Relaxed structures: Sn

One point defect at a time was put into pure Sn: Sn vacancy; Cu interstitial. The perfect cell has 32 atoms. Its lattice was held, and the atoms relaxed.

A neutral Sn vacancy in Sn (Fd-3m), 32-atom cell, relaxed in r2SCAN:
{"group": "I-43m", "cell": {"a": 13.133}, "sites": [["Sn", "6b", 0, 0, 0.5], ["Sn", "8c", 0.102, 0.102, 0.898], ["Sn", "24g", 0.0039, 0.2438, 0.7562], ["Sn", "24g", 0.1267, 0.3729, 0.6271]]}

A neutral Cu interstitial in Sn (Fd-3m), 32-atom cell, relaxed in r2SCAN:
{"group": "R-3m", "cell": {"a": 18.573, "c": 11.373}, "sites": [["Cu", "3b", 0, 0, 0.5], ["Sn", "6c", 0, 0, 0.1247], ["Sn", "18h", 0.0015, 0.5007, 0.8757], ["Sn", "18h", 0.0831, 0.1663, 0.7938], ["Sn", "18h", 0.0842, 0.1684, 0.544], ["Sn", "36i", 0.0003, 0.2503, 0.8753]]}
